Relaxed structures: GdTaO4

In GdTaO4, every O atom was replaced by S or Se. Each began in the structure of GdTaO4, and the atoms and the lattice relaxed within its symmetry.

GdTaO4 (C2/c), spin-polarized, relaxed in PBEsol (VASP):
{"group": "C2/c", "cell": {"a": 6.993, "b": 11.015, "c": 5.067, "beta": 130.07}, "sites": [["Gd", "4e", 0, 0.1326, 0.75], ["O", "8f", 0.1548, 0.2904, 0.16], ["O", "8f", 0.2391, 0.4694, 0.7134], ["Ta", "4e", 0, 0.4013, 0.25]]}

GdTaO4 (C2/c), spin-polarized, relaxed in r2SCAN (VASP):
{"group": "C2/c", "cell": {"a": 7.057, "b": 11.092, "c": 5.094, "beta": 130.32}, "sites": [["Gd", "4e", 0, 0.1318, 0.75], ["O", "8f", 0.155, 0.2913, 0.1608], ["O", "8f", 0.2395, 0.4686, 0.7088], ["Ta", "4e", 0, 0.3996, 0.25]]}

GdTaS4 (C2/c), spin-polarized, relaxed in r2SCAN (VASP):
{"group": "C2/c", "cell": {"a": 7.948, "b": 13.551, "c": 6.122, "beta": 126.7}, "sites": [["Gd", "4e", 0, 0.1303, 0.75], ["S", "8f", 0.1348, 0.2922, 0.1322], ["S", "8f", 0.2491, 0.4655, 0.7308], ["Ta", "4e", 0, 0.4144, 0.25]]}
